Relaxed structures: AlGaMgO4

One point defect at a time was put into AlGaMgO4: O vacancy (next to 1 Ga and 3 Mg); Mg-on-Al antisite. The perfect cell has 28 atoms. Its lattice was held, and the atoms relaxed.

A neutral O vacancy (next to 1 Ga and 3 Mg) in AlGaMgO4 (R3m), 28-atom cell, relaxed in PBEsol (VASP):
{"group": "R3m", "cell": {"a": 6.292, "c": 25.321}, "sites": [["Al", "3a", 0, 0, 0.9991], ["Al", "9b", 0.0044, 0.5022, 0.9962], ["Ga", "3a", 0, 0, 0.1874], ["Ga", "9b", 0.0018, 0.5009, 0.2175], ["Mg", "3a", 0, 0, 0.7783], ["Mg", "9b", 0.1699, 0.3397, 0.1102], ["O", "3a", 0, 0, 0.3031], ["O", "3a", 0, 0, 0.7001], ["O", "3a", 0, 0, 0.8797], ["O", "9b", 0.002, 0.501, 0.1366], ["O", "9b", 0.0025, 0.5012, 0.2947], ["O", "9b", 0.0154, 0.5077, 0.8821], ["O", "9b", 0.0161, 0.5081, 0.7013]]}

A neutral Mg-on-Al antisite in AlGaMgO4 (R3m), 28-atom cell, spin-polarized, relaxed in PBEsol (VASP):
{"group": "R3m", "cell": {"a": 6.292, "c": 25.321}, "sites": [["Al", "9b", 0.0001, 0.5, 0.9971], ["Ga", "3a", 0, 0, 0.2136], ["Ga", "9b", 0.0017, 0.5009, 0.2163], ["Mg", "3a", 0, 0, 0.7784], ["Mg", "3a", 0, 0, 0.995], ["Mg", "9b", 0.1684, 0.3368, 0.111], ["O", "3a", 0, 0, 0.1332], ["O", "3a", 0, 0, 0.2909], ["O", "3a", 0, 0, 0.7021], ["O", "3a", 0, 0, 0.888], ["O", "9b", 0.0008, 0.5004, 0.8779], ["O", "9b", 0.028, 0.514, 0.2942], ["O", "9b", 0.1684, 0.3368, 0.4704], ["O", "9b", 0.1797, 0.3595, 0.0328]]}
